Relaxed structures: InGa4NAs4

In InGa4NAs4, every In atom was replaced by Al or Sb. Each began in the structure of InGa4NAs4, and the atoms and the lattice relaxed within its symmetry.

InGa4NAs4 (R3m), relaxed in PBEsol:
{"group": "R3m", "cell": {"a": 3.91, "c": 47.809}, "sites": [["As", "3a", 0, 0, 0.1458], ["As", "3a", 0, 0, 0.3529], ["As", "3a", 0, 0, 0.5481], ["As", "3a", 0, 0, 0.9505], ["Ga", "3a", 0, 0, 0.0016], ["Ga", "3a", 0, 0, 0.1967], ["Ga", "3a", 0, 0, 0.5992], ["Ga", "3a", 0, 0, 0.7939], ["In", "3a", 0, 0, 0.4081], ["N", "3a", 0, 0, 0.7532]]}

InGa4NAs4 (R3m), relaxed in HSE06:
{"group": "R3m", "cell": {"a": 3.923, "c": 47.944}, "sites": [["As", "3a", 0, 0, 0.1457], ["As", "3a", 0, 0, 0.3529], ["As", "3a", 0, 0, 0.5481], ["As", "3a", 0, 0, 0.9505], ["Ga", "3a", 0, 0, 0.0017], ["Ga", "3a", 0, 0, 0.1967], ["Ga", "3a", 0, 0, 0.5992], ["Ga", "3a", 0, 0, 0.7938], ["In", "3a", 0, 0, 0.4081], ["N", "3a", 0, 0, 0.7533]]}

AlGa4NAs4 (R3m), unstable to distortion according to a learned potential, relaxed in r2SCAN:
{"group": "R3m", "cell": {"a": 3.843, "c": 47.262}, "sites": [["Al", "3a", 0, 0, 0.4074], ["As", "3a", 0, 0, 0.1446], ["As", "3a", 0, 0, 0.3558], ["As", "3a", 0, 0, 0.5483], ["As", "3a", 0, 0, 0.9521], ["Ga", "3a", 0, 0, 0.0037], ["Ga", "3a", 0, 0, 0.1961], ["Ga", "3a", 0, 0, 0.5999], ["Ga", "3a", 0, 0, 0.7917], ["N", "3a", 0, 0, 0.7502]]}

AlGa4NAs4 (R3m), unstable to distortion according to a learned potential, relaxed in PBEsol:
{"group": "R3m", "cell": {"a": 3.837, "c": 47.248}, "sites": [["Al", "3a", 0, 0, 0.5923], ["As", "3a", 0, 0, 0.0478], ["As", "3a", 0, 0, 0.4516], ["As", "3a", 0, 0, 0.644], ["As", "3a", 0, 0, 0.8554], ["Ga", "3a", 0, 0, 0.2085], ["Ga", "3a", 0, 0, 0.4001], ["Ga", "3a", 0, 0, 0.804], ["Ga", "3a", 0, 0, 0.9962], ["N", "3a", 0, 0, 0.25]]}

AlGa4NAs4 (R3m), unstable to distortion according to a learned potential, relaxed in HSE06:
{"group": "R3m", "cell": {"a": 3.85, "c": 47.361}, "sites": [["Al", "3a", 0, 0, 0.5925], ["As", "3a", 0, 0, 0.0478], ["As", "3a", 0, 0, 0.4517], ["As", "3a", 0, 0, 0.644], ["As", "3a", 0, 0, 0.8555], ["Ga", "3a", 0, 0, 0.2084], ["Ga", "3a", 0, 0, 0.4], ["Ga", "3a", 0, 0, 0.8039], ["Ga", "3a", 0, 0, 0.9962], ["N", "3a", 0, 0, 0.2498]]}

SbGa4NAs4 (R3m), unstable to distortion according to a learned potential, relaxed in PBEsol:
{"group": "R3m", "cell": {"a": 4.003, "c": 46.289}, "sites": [["As", "3a", 0, 0, 0.1435], ["As", "3a", 0, 0, 0.3547], ["As", "3a", 0, 0, 0.5473], ["As", "3a", 0, 0, 0.9512], ["Ga", "3a", 0, 0, 0.004], ["Ga", "3a", 0, 0, 0.1962], ["Ga", "3a", 0, 0, 0.6001], ["Ga", "3a", 0, 0, 0.7921], ["N", "3a", 0, 0, 0.7488], ["Sb", "3a", 0, 0, 0.4121]]}

SbGa4NAs4 (R3m), unstable to distortion according to a learned potential, relaxed in HSE06:
{"group": "R3m", "cell": {"a": 4.014, "c": 46.416}, "sites": [["As", "3a", 0, 0, 0.1434], ["As", "3a", 0, 0, 0.355], ["As", "3a", 0, 0, 0.5473], ["As", "3a", 0, 0, 0.9513], ["Ga", "3a", 0, 0, 0.0042], ["Ga", "3a", 0, 0, 0.1961], ["Ga", "3a", 0, 0, 0.6001], ["Ga", "3a", 0, 0, 0.7918], ["N", "3a", 0, 0, 0.7487], ["Sb", "3a", 0, 0, 0.4121]]}
